Relaxed structures: YCuSi

In YCuSi, one Si atom in 8 was replaced by Al, Zn or Ge. All runs used one cell of 24 atoms, in which the atoms and the lattice relaxed.

YCuSi (P63/mmc), relaxed in HSE06:
{"group": "P6_3/mmc", "cell": {"a": 4.15, "c": 7.513}, "sites": [["Cu", "2c", "1/3", "2/3", 0.25], ["Si", "2d", "1/3", "2/3", 0.75], ["Y", "2a", 0, 0, 0]]}

Al substituting for Si in YCuSi (P63/mmc), 1 in 8, relaxed in r2SCAN:
{"group": "Fmm2", "cell": {"a": 8.269, "b": 15.2, "c": 14.318}, "sites": [["Al", "4a", 0, 0, 0.2921], ["Cu", "4a", 0, 0, 0.4612], ["Cu", "4a", 0, 0, 0.9583], ["Cu", "8b", 0.25, 0.25, 0.0421], ["Cu", "8c", 0, 0.2402, 0.2914], ["Cu", "8d", 0.2461, 0, 0.7069], ["Si", "4a", 0, 0, 0.7911], ["Si", "8b", 0.25, 0.25, 0.2087], ["Si", "8c", 0, 0.2491, 0.4581], ["Si", "8d", 0.2488, 0, 0.5416], ["Y", "8c", 0, 0.1245, 0.1219], ["Y", "8c", 0, 0.1262, 0.6264], ["Y", "16e", 0.2434, 0.1257, 0.8758]]}

Al substituting for Si in YCuSi (P63/mmc), 1 in 8, relaxed in PBEsol:
{"group": "Fmm2", "cell": {"a": 8.248, "b": 14.78, "c": 14.283}, "sites": [["Al", "4a", 0, 0, 0.292], ["Cu", "4a", 0, 0, 0.4611], ["Cu", "4a", 0, 0, 0.9583], ["Cu", "8b", 0.25, 0.25, 0.0422], ["Cu", "8c", 0, 0.2385, 0.2913], ["Cu", "8d", 0.2462, 0, 0.7069], ["Si", "4a", 0, 0, 0.7911], ["Si", "8b", 0.25, 0.25, 0.2091], ["Si", "8c", 0, 0.2472, 0.4577], ["Si", "8d", 0.2489, 0, 0.5417], ["Y", "8c", 0, 0.1252, 0.1211], ["Y", "8c", 0, 0.1259, 0.6265], ["Y", "16e", 0.242, 0.1256, 0.8761]]}

Al substituting for Si in YCuSi (P63/mmc), 1 in 8, relaxed in HSE06:
{"group": "Fmm2", "cell": {"a": 8.352, "b": 14.987, "c": 14.458}, "sites": [["Al", "4a", 0, 0, 0.2921], ["Cu", "4a", 0, 0, 0.461], ["Cu", "4a", 0, 0, 0.9583], ["Cu", "8b", 0.25, 0.25, 0.0421], ["Cu", "8c", 0, 0.2384, 0.2914], ["Cu", "8d", 0.2465, 0, 0.707], ["Si", "4a", 0, 0, 0.791], ["Si", "8b", 0.25, 0.25, 0.2089], ["Si", "8c", 0, 0.2491, 0.4579], ["Si", "8d", 0.2486, 0, 0.5416], ["Y", "8c", 0, 0.1247, 0.1214], ["Y", "8c", 0, 0.1262, 0.6267], ["Y", "16e", 0.2422, 0.1257, 0.8759]]}

Zn substituting for Si in YCuSi (P63/mmc), 1 in 8, relaxed in r2SCAN:
{"group": "Fmm2", "cell": {"a": 8.238, "b": 15.253, "c": 14.268}, "sites": [["Cu", "4a", 0, 0, 0.4582], ["Cu", "4a", 0, 0, 0.9624], ["Cu", "8b", 0.25, 0.25, 0.042], ["Cu", "8c", 0, 0.2417, 0.7914], ["Cu", "8d", 0.2442, 0, 0.2062], ["Si", "4a", 0, 0, 0.292], ["Si", "8b", 0.25, 0.25, 0.2088], ["Si", "8c", 0, 0.2488, 0.9578], ["Si", "8d", 0.2496, 0, 0.5413], ["Y", "8c", 0, 0.1247, 0.6228], ["Y", "8c", 0, 0.1269, 0.1262], ["Y", "16e", 0.2451, 0.1254, 0.3756], ["Zn", "4a", 0, 0, 0.7918]]}

Zn substituting for Si in YCuSi (P63/mmc), 1 in 8, relaxed in PBEsol:
{"group": "Fmm2", "cell": {"a": 8.219, "b": 14.836, "c": 14.237}, "sites": [["Cu", "4a", 0, 0, 0.4583], ["Cu", "4a", 0, 0, 0.962], ["Cu", "8b", 0.25, 0.25, 0.042], ["Cu", "8c", 0, 0.2424, 0.7914], ["Cu", "8d", 0.2446, 0, 0.2064], ["Si", "4a", 0, 0, 0.292], ["Si", "8b", 0.25, 0.25, 0.2092], ["Si", "8c", 0, 0.2479, 0.9575], ["Si", "8d", 0.2496, 0, 0.5414], ["Y", "8c", 0, 0.1252, 0.6225], ["Y", "8c", 0, 0.1262, 0.126], ["Y", "16e", 0.245, 0.125, 0.3758], ["Zn", "4a", 0, 0, 0.7917]]}

Zn substituting for Si in YCuSi (P63/mmc), 1 in 8, relaxed in HSE06:
{"group": "Fmm2", "cell": {"a": 8.349, "b": 14.94, "c": 14.457}, "sites": [["Cu", "4a", 0, 0, 0.4618], ["Cu", "4a", 0, 0, 0.9583], ["Cu", "8b", 0.25, 0.25, 0.0421], ["Cu", "8c", 0, 0.2407, 0.2913], ["Cu", "8d", 0.245, 0, 0.7064], ["Si", "4a", 0, 0, 0.7914], ["Si", "8b", 0.25, 0.25, 0.2095], ["Si", "8c", 0, 0.2484, 0.4573], ["Si", "8d", 0.2495, 0, 0.5417], ["Y", "8c", 0, 0.125, 0.1218], ["Y", "8c", 0, 0.1262, 0.6265], ["Y", "16e", 0.2436, 0.1248, 0.8759], ["Zn", "4a", 0, 0, 0.2915]]}

Ge substituting for Si in YCuSi (P63/mmc), 1 in 8, relaxed in r2SCAN:
{"group": "Fmm2", "cell": {"a": 8.213, "b": 15.344, "c": 14.228}, "sites": [["Cu", "4a", 0, 0, 0.4583], ["Cu", "4a", 0, 0, 0.9614], ["Cu", "8b", 0.25, 0.25, 0.0417], ["Cu", "8c", 0, 0.2499, "19/24"], ["Cu", "8d", 0.2454, 0, 0.2068], ["Ge", "4a", 0, 0, 0.7917], ["Si", "4a", 0, 0, 0.2921], ["Si", "8b", 0.25, 0.25, 0.2084], ["Si", "8c", 0, 0.2499, 0.9583], ["Si", "8d", 0.2493, 0, 0.5414], ["Y", "8c", 0, 0.1252, 0.125], ["Y", "8c", 0, 0.1252, 0.6247], ["Y", "16e", 0.2496, 0.1252, 0.3751]]}

Ge substituting for Si in YCuSi (P63/mmc), 1 in 8, relaxed in PBEsol:
{"group": "Fmm2", "cell": {"a": 8.195, "b": 14.923, "c": 14.193}, "sites": [["Cu", "4a", 0, 0, 0.4612], ["Cu", "4a", 0, 0, 0.9583], ["Cu", "8b", 0.25, 0.25, 0.0417], ["Cu", "8c", 0, 0.2499, 0.2917], ["Cu", "8d", 0.2457, 0, 0.7069], ["Ge", "4a", 0, 0, 0.2917], ["Si", "4a", 0, 0, 0.7921], ["Si", "8b", 0.25, 0.25, 0.2084], ["Si", "8c", 0, 0.2499, 0.4583], ["Si", "8d", 0.2494, 0, 0.0414], ["Y", "8c", 0, 0.1252, 0.1247], ["Y", "8c", 0, 0.1252, 0.625], ["Y", "16e", 0.2495, 0.1252, 0.8752]]}

Ge substituting for Si in YCuSi (P63/mmc), 1 in 8, relaxed in HSE06:
{"group": "Fmm2", "cell": {"a": 8.318, "b": 15.017, "c": 14.409}, "sites": [["Cu", "4a", 0, 0, 0.4583], ["Cu", "4a", 0, 0, 0.9611], ["Cu", "8b", 0.25, 0.25, 0.0417], ["Cu", "8c", 0, 0.2496, 0.7917], ["Cu", "8d", 0.2458, 0, 0.2069], ["Ge", "4a", 0, 0, 0.7917], ["Si", "4a", 0, 0, 0.292], ["Si", "8b", 0.25, 0.25, 0.2084], ["Si", "8c", 0, 0.25, 0.9583], ["Si", "8d", 0.2495, 0, 0.5415], ["Y", "8c", 0, 0.1251, 0.6246], ["Y", "8c", 0, 0.1253, 0.1251], ["Y", "16e", 0.2493, 0.1252, 0.3752]]}
